Relaxed structures: Mo5S3Se7

Sheets with different numbers of layers were taken from layered Mo5S3Se7, stacked as in the bulk. Each sheet stands free in vacuum, and its atoms and in-plane lattice relaxed.

Mo5S3Se7 (Cm), relaxed in rVV10:
{"group": "Cm", "cell": {"a": 16.139, "b": 3.317, "c": 11.494, "beta": 92.58}, "sites": [["Mo", "2a", 0.0348, 0.5, 0.9301], ["Mo", "2a", 0.1324, 0, 0.7313], ["Mo", "2a", 0.2317, 0.5, 0.5337], ["Mo", "2a", 0.3318, 0, 0.3369], ["Mo", "2a", 0.432, 0.5, 0.1307], ["S", "2a", 0.1872, 0, 0.388], ["S", "2a", 0.2435, 0.5, 0.7449], ["S", "2a", 0.4885, 0.5, 0.7856], ["Se", "2a", 0.0528, 0.5, 0.1532], ["Se", "2a", 0.0767, 0.5, 0.5756], ["Se", "2a", 0.1563, 0, 0.9533], ["Se", "2a", 0.2783, 0.5, 0.1809], ["Se", "2a", 0.3531, 0, 0.5603], ["Se", "2a", 0.3799, 0, 0.9733], ["Se", "2a", 0.4526, 0.5, 0.354]]}

A sheet of Mo5S3Se7 (Cm), 1 layer, relaxed in r2SCAN+D3(BJ):
15
Lattice="14.2044 0.0003 0 -0.375 3.242 0 0 0 16.4736" pbc="T T F"
Se 1.919 0.222 6.531
Se 7.424 0.859 6.542
Se 13.098 1.515 6.567
Se 10.08 2.809 6.564
S 4.482 2.161 6.756
Mo 9.303 1.076 8.22
Mo 0.791 1.734 8.217
Mo 6.336 2.376 8.249
Mo 11.966 3.027 8.235
Mo 3.749 0.434 8.258
S 1.878 0.217 9.735
S 7.463 0.863 9.743
Se 13.117 1.517 9.897
Se 10.062 2.807 9.892
Se 4.484 2.161 9.961

A sheet of Mo5S3Se7 (Cm), 1 layer, relaxed in rVV10:
15
Lattice="14.4034 0 0 -0.3803 3.2881 0 0 0 16.4736" pbc="T T F"
Se 1.947 0.225 6.499
Se 7.526 0.871 6.51
Se 13.282 1.536 6.537
Se 10.221 2.848 6.533
S 4.545 2.192 6.738
Mo 9.431 1.091 8.22
Mo 0.804 1.759 8.217
Mo 12.134 3.07 8.236
Mo 3.802 0.44 8.26
Mo 6.424 2.409 8.251
S 1.905 0.22 9.755
S 7.567 0.875 9.763
Se 13.302 1.539 9.93
Se 10.203 2.846 9.923
Se 4.546 2.192 9.995

A sheet of Mo5S3Se7 (Cm), 2 layers, relaxed in r2SCAN+D3(BJ):
30
Lattice="14.2037 0.0002 0 -0.375 3.2422 0 0 0 22.9357" pbc="T T F"
Se 1.913 0.221 6.538
Se 7.422 0.858 6.551
Se 13.093 1.515 6.582
Se 10.08 2.809 6.577
S 4.48 2.161 6.76
Mo 9.298 1.076 8.23
Mo 0.789 1.734 8.226
Mo 3.744 0.433 8.262
Mo 6.333 2.375 8.257
Mo 11.966 3.027 8.251
S 1.875 0.217 9.745
S 7.457 0.863 9.754
Se 13.122 1.518 9.912
Se 10.058 2.806 9.897
Se 4.477 2.161 9.958
Se 5.553 0.642 13.027
Se 11.207 1.296 12.991
Se 2.515 1.934 12.988
Se 8.182 2.589 13.028
S 13.777 3.236 13.198
Mo 1.802 0.208 14.694
Mo 7.433 0.86 14.699
Mo 13.045 1.509 14.704
Mo 4.391 2.151 14.674
Mo 10.082 2.809 14.675
S 11.177 1.293 16.188
S 2.549 1.938 16.19
Se 5.523 0.639 16.348
Se 8.209 2.592 16.36
Se 13.779 3.237 16.404

A sheet of Mo5S3Se7 (Cm), 2 layers, relaxed in rVV10:
30
Lattice="14.418 -0.0001 0 -0.3807 3.2917 0 0 0 22.9357" pbc="T T F"
Se 1.943 0.225 6.487
Se 7.533 0.871 6.498
Se 13.293 1.538 6.535
Se 10.234 2.852 6.528
S 4.548 2.194 6.722
Mo 3.801 0.44 8.242
Mo 9.438 1.092 8.21
Mo 0.805 1.761 8.208
Mo 6.429 2.412 8.238
Mo 12.149 3.073 8.235
S 1.906 0.22 9.746
S 7.57 0.876 9.754
Se 13.324 1.541 9.928
Se 10.209 2.849 9.909
Se 4.545 2.194 9.972
Se 5.637 0.652 13.016
Se 11.376 1.316 12.978
Se 2.549 1.963 12.972
Se 8.305 2.628 13.017
S 13.984 3.285 13.198
Mo 1.827 0.211 14.714
Mo 7.545 0.873 14.721
Mo 13.241 1.532 14.725
Mo 4.454 2.183 14.693
Mo 10.235 2.852 14.696
S 11.346 1.312 16.227
S 2.585 1.967 16.228
Se 5.603 0.648 16.398
Se 8.333 2.632 16.413
Se 13.986 3.286 16.457
